Ta2MoSi6 (C222)

This crystal was modelled from Ta2VSi6 (C222; itself made from TaSi2 by substitution) by replacing V by Mo.

Method
The geometry is from PBE (GPAW, 550 eV cutoff) under symmetry constraints. Values from the machine-learned potential MACE-MPA-0 follow a separate relaxation.

Computing times, on virtual CPUs of a shared server
Method | k-points | One run
PBE (GPAW) | 7×7×5 | 2.8 min on 2 CPUs
MACE-MPA-0 | n/a | under 1 s on 1 CPU
One run is the wall time to compute the 9-atom cell from scratch, at fixed geometry with those k-points, plus any analysis of its bands, orbitals and charges, which differs between methods.

The density of states is a broadened average over interpolated bands, and can be 20% or more from the value at the Fermi level itself.

Structure
The crystal is orthorhombic, C222 (No. 21), with a = 4.734 Å, b = 8.300 Å, c = 6.573 Å. Its sites are Si 4g (0, 0.161, 0), 8l (0.242, 0.078, 0.331); Mo 2b (0, 1/2, 0); Ta 4k (1/4, 1/4, 0.664).

Stability
At 0 K, MACE-MPA-0 finds no imaginary vibration in a supercell of 72 atoms.

Properties
Method | Formation energy (eV/atom) | Volume per atom (Å³) | Bulk modulus (GPa) | Density of states at E_F (states/eV per atom)
PBE | −0.455 | 14.35 | n/a | 0.32
MACE-MPA-0 | −0.479 | 14.14 | 264 | n/a

It has no band gap in PBE, and the states at the Fermi level are mainly Ta d and Mo d.